Relaxed structures from a DFT study of GaAs (F-43m) with Te on 1.56% of the As sites (3.4×10²⁰ cm⁻³); periodic array of neutral dopants, at the undoped r2SCAN lattice

They can include metastable forms, forms that only their symmetry keeps from distorting, and reference structures, such as a clean host or a free molecule. Many lattices were held, and may come from another functional.

A doped cell (63 As, 64 Ga and 1 Te atoms), relaxed in r2SCAN on the undoped crystal's lattice:
128
Lattice="0 11.336 11.336 11.336 0 11.336 11.336 11.336 0" pbc="T T T"
Ga 5.667 5.669 -0.001
As 1.446 1.402 1.388
As 4.253 4.252 1.416
As 7.084 7.083 1.416
As 9.934 9.89 1.388
As 12.782 9.89 4.236
As 4.264 1.417 4.251
As 7.087 4.249 4.252
As 1.446 4.28 4.266
As 4.251 7.085 4.259
As 9.919 7.072 4.251
As 7.056 9.89 4.266
Te 9.919 12.753 4.251
Ga 2.853 2.83 5.664
Ga 5.672 5.664 5.667
Ga 8.506 8.483 5.664
Ga 11.466 11.206 5.798
As 7.087 1.418 7.083
As 9.918 4.249 7.083
As 4.253 4.252 7.086
As 1.418 7.087 7.086
As 7.084 7.083 7.086
As 12.754 7.083 7.086
As 4.249 9.918 7.086
As 9.904 9.89 7.114
As 15.589 9.918 7.086
As 7.056 12.738 7.114
As 12.782 12.768 7.114
As 9.934 15.616 7.114
Ga 5.672 2.833 8.498
Ga 2.834 5.668 8.502
Ga 8.503 5.664 8.498
Ga 14.171 5.669 8.503
Ga 5.668 8.502 8.502
Ga 11.343 8.486 8.518
Ga 17.003 8.501 8.503
Ga 8.506 11.34 8.521
Ga 14.186 11.329 8.518
Ga 11.332 14.166 8.521
As 9.919 1.417 9.906
As 7.084 4.252 9.917
As 12.754 4.252 9.917
As 4.251 7.085 9.919
As 9.911 7.085 9.919
As 15.587 7.085 9.919
As 1.418 9.917 9.917
As 7.084 9.918 9.921
As 12.754 9.918 9.921
As 18.42 9.918 9.917
As 4.251 12.745 9.919
As 9.919 12.753 9.932
As 15.587 12.761 9.919
As 7.084 15.588 9.921
As 12.754 15.588 9.921
As 9.927 18.421 9.919
Ga 8.506 2.83 11.317
Ga 5.668 5.668 11.336
Ga 11.343 5.684 11.32
Ga 2.834 8.502 11.336
Ga 8.503 8.506 11.34
Ga 14.171 8.501 11.335
Ga 5.672 11.337 11.34
Ga 11.339 11.333 11.342
Ga 16.988 11.329 11.32
Ga 8.499 14.173 11.342
Ga 14.166 14.169 11.34
Ga 11.335 17 11.34
As 9.904 4.28 12.724
As 18.392 12.768 12.724
As 7.084 7.087 12.751
As 12.754 7.087 12.752
As 4.253 9.917 12.751
As 9.918 9.921 12.755
As 15.585 9.918 12.752
As 7.087 12.752 12.755
As 12.751 12.754 12.755
As 9.92 15.585 12.755
As 15.585 15.588 12.751
As 12.754 18.419 12.751
Ga 11.466 2.964 14.04
Ga 19.708 11.206 14.04
Ga 8.506 5.687 14.174
Ga 14.186 5.684 14.163
Ga 5.672 8.506 14.171
Ga 11.339 8.508 14.167
Ga 16.988 8.486 14.163
Ga 2.853 11.34 14.174
Ga 8.504 11.338 14.172
Ga 14.164 11.333 14.167
Ga 5.674 14.173 14.167
Ga 11.334 14.168 14.172
Ga 16.985 14.166 14.174
Ga 8.499 16.998 14.167
Ga 14.166 17 14.171
Ga 11.332 19.819 14.174
As 9.919 7.098 15.587
As 7.087 9.921 15.586
As 12.751 9.921 15.588
As 9.919 12.753 15.587
As 15.574 12.753 15.587
As 12.751 15.585 15.586
As 18.392 15.616 15.572
As 15.587 18.421 15.579
Ga 11.332 5.687 17
Ga 8.499 8.508 17.007
Ga 14.166 8.506 17.003
Ga 5.674 11.333 17.007
Ga 11.334 11.338 17.002
Ga 16.985 11.34 17
Ga 8.504 14.168 17.002
Ga 14.164 14.173 17.007
Ga 11.339 16.998 17.007
Ga 16.988 17.02 17.011
Ga 14.186 19.822 17.011
Ga 19.708 14.3 17.134
As 9.92 9.921 18.419
As 12.751 12.752 18.419
As 15.585 15.588 18.422
As 18.42 18.423 18.422
Ga 11.335 8.506 19.834
Ga 8.499 11.333 19.832
Ga 14.166 11.337 19.834
Ga 11.339 14.173 19.832
Ga 16.988 14.177 19.854
Ga 19.831 17.02 19.854
Ga 11.332 11.34 22.653
Ga 14.186 14.177 22.656
Ga 19.831 19.822 22.656
